Relaxed structures: RbI

In RbI, a fraction x of the I atoms was replaced by F. Every composition used one cell of 8 atoms with 4 of these sites, and the atoms and the lattice relaxed.

Rb4I3F (Pm-3m), unstable to distortion according to a learned potential, relaxed in LDA (VASP):
{"group": "Pm-3m", "cell": {"a": 6.921}, "sites": [["F", "1b", 0.5, 0.5, 0.5], ["I", "3d", 0, 0, 0.5], ["Rb", "1a", 0, 0, 0], ["Rb", "3c", 0, 0.5, 0.5]]}

Rb2IF (P4/mmm), relaxed in PBEsol (Quantum ESPRESSO):
{"group": "P4/mmm", "cell": {"a": 4.812, "c": 6.816}, "sites": [["F", "1b", 0, 0, 0.5], ["I", "1c", 0.5, 0.5, 0], ["Rb", "1a", 0, 0, 0], ["Rb", "1d", 0.5, 0.5, 0.5]]}

Rb2IF (P4/mmm), relaxed in LDA (VASP):
{"group": "P4/mmm", "cell": {"a": 4.699, "c": 6.652}, "sites": [["F", "1b", 0, 0, 0.5], ["I", "1c", 0.5, 0.5, 0], ["Rb", "1a", 0, 0, 0], ["Rb", "1d", 0.5, 0.5, 0.5]]}

Rb4IF3 (Pm-3m), unstable to distortion according to a learned potential, relaxed in LDA (VASP):
{"group": "Pm-3m", "cell": {"a": 6.225}, "sites": [["F", "3c", 0, 0.5, 0.5], ["I", "1a", 0, 0, 0], ["Rb", "1b", 0.5, 0.5, 0.5], ["Rb", "3d", 0, 0, 0.5]]}

RbF (Fm-3m), relaxed in LDA (VASP):
{"group": "Fm-3m", "cell": {"a": 5.471}, "sites": [["F", "4b", 0, 0, 0.5], ["Rb", "4a", 0, 0, 0]]}
